CuHFCl (R3m)

This crystal was modelled from LiHFCl (R3m; itself made from LiF2H by substitution) by replacing Li by Cu.

How was it computed?
PBE: plane-wave DFT (Quantum ESPRESSO), gave the structure
PET-MAD-S 1.6: machine-learned potential, relaxed for itself
SCAN: meta-GGA DFT (GPAW), at the PBE geometry
RPBE: plane-wave DFT (VASP), relaxed for itself

Computing times, on virtual CPUs of a shared Intel Xeon (Granite Rapids) server
Method | k-points | One run
PBE (Quantum ESPRESSO) | 9×9×9 | 2 min on 1 CPU
RPBE (VASP) | 9×9×9 | not given
SCAN (GPAW) | 9×9×9 | not given
PET-MAD-S 1.6 | n/a | under 1 s on 1 CPU
One run is the wall time to compute the 4-atom cell from scratch, at fixed geometry with those k-points, plus any analysis of its bands, orbitals and charges, which differs between methods.

Where are the atoms?
Trigonal, R3m (No. 160, hexagonal axes), with a = 3.885 Å, c = 16.528 Å
H 3a (0, 0, 0.5103)
Cu 3a (0, 0, 0.0334)
F 3a (0, 0, 0.5693)
Cl 3a (0, 0, 0.3869)

Cu has 3 Cl at 2.27 Å.

What is known of its stability?
At 0 K, PBE finds no imaginary vibration at the zone centre, though PET-MAD-S 1.6 finds almost no stiffness against one strain.

What does the calculation predict?
Band gap (eV): PBE gives 1.10, SCAN gives 1.36, RPBE gives 1.12
Formation energy (eV/atom): PBE gives −0.901, PET-MAD-S 1.6 gives −0.993, RPBE gives −0.884
Volume per atom (Å³): PBE gives 18.00, PET-MAD-S 1.6 gives 17.47, RPBE gives 20.98
Harmonic-mean electron mass (m_e): PBE gives 0.368, SCAN gives 0.385, RPBE gives 0.381
Highest TO phonon at Γ (cm⁻¹): PBE gives 3550, PET-MAD-S 1.6 gives 3634

In PBE the gap is direct; the valence edge is mainly Cu d. mBJ in the program VASP has no result, as it failed a test of convergence.